Orthorhombic InGaAlP3 from first principles

This crystal was modelled from InGaAlP3 (Imm2; itself made from GaP by substitution) by rearranging the Al and Ga atoms into a pattern of space group C222.

The geometry is from PBEsol (420 eV cutoff) under symmetry constraints. Single-point runs followed with the hybrid PBE0 and r2SCAN+SOC. Values from the machine-learned potential MACE-MPA-0+D3(BJ) follow a separate relaxation.

Computing times, on virtual CPUs of a shared Intel Xeon (Granite Rapids) server
Method | k-points | One run
PBEsol | 5×5×5 | 2.8 min on 1 CPU
r2SCAN+SOC | 5×5×5 | 11 min on 2 CPUs
PBE0 | 3×3×3 | 3.4 min on 4 CPUs
One run is the wall time to compute the 12-atom cell from scratch, at fixed geometry with those k-points, plus any analysis of its bands, orbitals and charges, which differs between methods.

The formation energy's elemental references include orthorhombic P.

Orthorhombic, C222 (No. 21), with a = 5.586 Å, b = 16.835 Å, c = 5.584 Å
Al 4h (0, 0.1707, 1/2)
Ga 4g (0, 0.3292, 0)
P 4k (1/4, 1/4, 0.249), 8l (0.250, 0.5927, 0.250)
In 2a (0, 0, 0), 2c (0, 1/2, 1/2)

Al has 4 P at 2.37 to 2.39 Å; In has 4 P at 2.52 Å; Ga has 4 P at 2.37 to 2.38 Å.

Property | Method and value
Band gap (eV) | PBEsol gives 1.42, PBE0 gives 2.89, r2SCAN+SOC gives 1.84
Formation energy (eV/atom) | PBEsol gives −0.382, MACE-MPA-0+D3(BJ) gives −0.373
Volume per atom (Å³) | PBEsol gives 21.88, MACE-MPA-0+D3(BJ) gives 22.05
Bulk modulus (GPa) | PBEsol gives 79, MACE-MPA-0+D3(BJ) gives 87
Harmonic-mean hole mass (m_e) | PBEsol gives 0.24
Shear modulus (GPa) | PBEsol gives 42, MACE-MPA-0+D3(BJ) gives 39

In PBEsol the gap is indirect; the valence edge is mainly P p.

At 0 K, PBEsol finds no imaginary vibration at the zone centre.